Relaxed structures: NbP

A uniaxial stress strained NbP along [001]. Positive strain is tensile. The atoms and the rest of the lattice relaxed, so that the only stress is the imposed one.

NbP (I41md), -2% uniaxial strain along [001], relaxed in PBEsol (GPAW):
{"group": "I4_1md", "cell": {"a": 3.337, "c": 11.059}, "sites": [["Nb", "4a", 0, 0, 0.4991], ["P", "4a", 0, 0, 0.9183]]}

NbP (I41md), -1% uniaxial strain along [001], relaxed in PBEsol (GPAW):
{"group": "I4_1md", "cell": {"a": 3.328, "c": 11.172}, "sites": [["Nb", "4a", 0, 0, 0.4994], ["P", "4a", 0, 0, 0.9179]]}

NbP (I41md), +1% uniaxial strain along [001], relaxed in PBEsol (GPAW):
{"group": "I4_1md", "cell": {"a": 3.31, "c": 11.397}, "sites": [["Nb", "4a", 0, 0, 0.5002], ["P", "4a", 0, 0, 0.9172]]}

NbP (I41md), +2% uniaxial strain along [001], relaxed in PBEsol (GPAW):
{"group": "I4_1md", "cell": {"a": 3.302, "c": 11.51}, "sites": [["Nb", "4a", 0, 0, 0.5005], ["P", "4a", 0, 0, 0.9169]]}

NbP (I41md), +2% uniaxial strain along [001], other dimensions held, relaxed in PBEsol (GPAW):
{"group": "I4_1md", "cell": {"a": 3.319, "c": 11.51}, "sites": [["Nb", "4a", 0, 0, 0.5004], ["P", "4a", 0, 0, 0.917]]}
